Relaxed structures: Zr2Ge

The outermost plane of Ge on both faces of a (100) film of Zr2Ge was replaced by Si, Sn or Sb. The film has 24 atoms in its cell. They relaxed, at the in-plane lattice that an earlier step gave it.

A (100) film of Zr2Ge, about 8 Å thick, relaxed in PBEsol:
24
Lattice="15.3326 0 0 0 3.8982 0 0 0 18.8472" pbc="T T F"
Zr 0 0 6.189
Zr 7.666 0 6.35
Ge 2.076 1.949 6.487
Ge 13.257 1.949 6.487
Zr 4.822 1.949 6.756
Zr 10.511 1.949 6.756
Zr 0 1.949 8.357
Zr 7.666 1.949 8.391
Zr 2.767 0 8.466
Ge 5.613 0 8.454
Ge 9.719 0 8.454
Zr 12.566 0 8.466
Ge 2.053 1.949 10.394
Zr 4.9 1.949 10.381
Zr 10.433 1.949 10.381
Ge 13.28 1.949 10.394
Zr 0 0 10.456
Zr 7.666 0 10.49
Zr 2.845 0 12.092
Zr 12.488 0 12.092
Ge 5.591 0 12.36
Ge 9.742 0 12.36
Zr 0 1.949 12.497
Zr 7.666 1.949 12.658

A (100) film of Zr2Ge, about 8 Å thick, relaxed in r2SCAN:
24
Lattice="15.3326 0 0 0 3.8982 0 0 0 18.8472" pbc="T T F"
Zr 0 0 6.137
Zr 7.666 0 6.244
Ge 2.061 1.949 6.439
Ge 13.272 1.949 6.439
Zr 4.807 1.949 6.681
Zr 10.526 1.949 6.681
Zr 7.666 1.949 8.327
Ge 5.602 0 8.413
Ge 9.731 0 8.413
Zr 0 1.949 8.374
Zr 2.744 0 8.46
Zr 12.588 0 8.46
Ge 2.064 1.949 10.435
Zr 4.922 1.949 10.387
Zr 10.411 1.949 10.387
Ge 13.268 1.949 10.435
Zr 0 0 10.52
Zr 7.666 0 10.473
Zr 2.859 0 12.166
Zr 12.473 0 12.166
Ge 5.606 0 12.408
Ge 9.727 0 12.408
Zr 0 1.949 12.603
Zr 7.666 1.949 12.71

A (100) film of Zr2Ge, about 8 Å thick, with Si for the outermost Ge, relaxed in PBEsol:
24
Lattice="15.3326 0 0 0 3.8982 0 0 0 19.4686" pbc="T T F"
Zr 0 0 6.547
Zr 7.666 0 6.617
Si 2.038 1.949 6.91
Si 13.295 1.949 6.91
Zr 4.774 1.949 7.049
Zr 10.559 1.949 7.049
Zr 7.666 1.949 8.642
Ge 5.608 0 8.725
Ge 9.725 0 8.725
Zr 0 1.949 8.718
Zr 2.749 0 8.788
Zr 12.583 0 8.788
Ge 2.058 1.949 10.744
Zr 4.917 1.949 10.681
Zr 10.416 1.949 10.681
Ge 13.274 1.949 10.744
Zr 0 0 10.826
Zr 7.666 0 10.751
Zr 2.892 0 12.419
Zr 12.44 0 12.419
Si 5.628 0 12.559
Si 9.704 0 12.559
Zr 0 1.949 12.852
Zr 7.666 1.949 12.921

A (100) film of Zr2Ge, about 8 Å thick, with Si for the outermost Ge, relaxed in r2SCAN:
24
Lattice="15.3326 0 0 0 3.8982 0 0 0 19.4686" pbc="T T F"
Zr 0 0 6.498
Zr 7.666 0 6.509
Si 2.024 1.949 6.872
Si 13.309 1.949 6.872
Zr 4.759 1.949 6.975
Zr 10.574 1.949 6.975
Zr 7.666 1.949 8.57
Ge 5.595 0 8.68
Ge 9.737 0 8.68
Zr 0 1.949 8.736
Zr 2.727 0 8.785
Zr 12.605 0 8.785
Zr 7.666 0 10.733
Zr 4.939 1.949 10.684
Zr 10.394 1.949 10.684
Ge 2.071 1.949 10.789
Ge 13.262 1.949 10.789
Zr 0 0 10.898
Zr 2.907 0 12.494
Zr 12.425 0 12.494
Si 5.643 0 12.596
Si 9.69 0 12.596
Zr 0 1.949 12.96
Zr 7.666 1.949 12.97

A (100) film of Zr2Ge, about 8 Å thick, with Sn for the outermost Ge, relaxed in PBEsol:
24
Lattice="15.3326 0 0 0 3.8982 0 0 0 19.4686" pbc="T T F"
Zr 0 0 6.225
Sn 2.262 1.949 6.392
Sn 13.07 1.949 6.392
Zr 7.666 0 6.859
Zr 5.079 1.949 7.164
Zr 10.253 1.949 7.164
Zr 0 1.949 8.408
Zr 2.845 0 8.687
Zr 12.488 0 8.687
Ge 5.641 0 8.963
Ge 9.691 0 8.963
Zr 7.666 1.949 8.963
Zr 0 0 10.505
Ge 2.025 1.949 10.505
Ge 13.308 1.949 10.505
Zr 4.821 1.949 10.782
Zr 10.511 1.949 10.782
Zr 7.666 0 11.061
Zr 2.587 0 12.305
Zr 12.746 0 12.305
Zr 0 1.949 12.61
Sn 5.404 0 13.076
Sn 9.928 0 13.076
Zr 7.666 1.949 13.244

A (100) film of Zr2Ge, about 8 Å thick, with Sn for the outermost Ge, relaxed in r2SCAN:
24
Lattice="15.3326 0 0 0 3.8982 0 0 0 19.4686" pbc="T T F"
Zr 0 0 6.152
Sn 2.258 1.949 6.318
Sn 13.074 1.949 6.318
Zr 7.666 0 6.76
Zr 5.078 1.949 7.093
Zr 10.254 1.949 7.093
Zr 0 1.949 8.406
Zr 2.819 0 8.665
Zr 12.513 0 8.665
Ge 5.633 0 8.936
Ge 9.699 0 8.936
Zr 7.666 1.949 8.92
Zr 0 0 10.548
Ge 2.033 1.949 10.532
Ge 13.3 1.949 10.532
Zr 4.847 1.949 10.804
Zr 10.486 1.949 10.804
Zr 7.666 0 11.062
Zr 2.588 0 12.376
Zr 12.745 0 12.376
Zr 0 1.949 12.708
Sn 5.408 0 13.151
Sn 9.925 0 13.151
Zr 7.666 1.949 13.317

A (100) film of Zr2Ge, about 8 Å thick, with Sb for the outermost Ge, relaxed in PBEsol:
24
Lattice="15.3326 0 0 0 3.8982 0 0 0 19.4686" pbc="T T F"
Zr 0 0 6.284
Sb 2.244 1.949 6.422
Sb 13.088 1.949 6.422
Zr 7.666 0 6.85
Zr 5.069 1.949 7.151
Zr 10.264 1.949 7.151
Zr 0 1.949 8.447
Zr 2.821 0 8.672
Zr 12.512 0 8.672
Ge 5.629 0 8.96
Ge 9.703 0 8.96
Zr 7.666 1.949 8.958
Zr 0 0 10.511
Ge 2.037 1.949 10.508
Ge 13.295 1.949 10.508
Zr 4.846 1.949 10.796
Zr 10.487 1.949 10.796
Zr 7.666 0 11.022
Zr 2.597 0 12.317
Zr 12.735 0 12.317
Zr 0 1.949 12.618
Sb 5.422 0 13.046
Sb 9.911 0 13.046
Zr 7.666 1.949 13.185

A (100) film of Zr2Ge, about 8 Å thick, with Sb for the outermost Ge, relaxed in r2SCAN:
24
Lattice="15.3326 0 0 0 3.8982 0 0 0 19.4686" pbc="T T F"
Zr 0 0 6.205
Sb 2.258 1.949 6.361
Sb 13.074 1.949 6.361
Zr 7.666 0 6.767
Zr 5.089 1.949 7.09
Zr 10.244 1.949 7.09
Zr 0 1.949 8.412
Zr 2.817 0 8.653
Zr 12.516 0 8.653
Ge 5.629 0 8.945
Ge 9.703 0 8.945
Zr 7.666 1.949 8.948
Zr 0 0 10.521
Ge 2.037 1.949 10.524
Ge 13.296 1.949 10.524
Zr 4.85 1.949 10.816
Zr 10.483 1.949 10.816
Zr 7.666 0 11.056
Zr 2.578 0 12.378
Zr 12.755 0 12.378
Zr 0 1.949 12.702
Sb 5.408 0 13.108
Sb 9.924 0 13.108
Zr 7.666 1.949 13.264
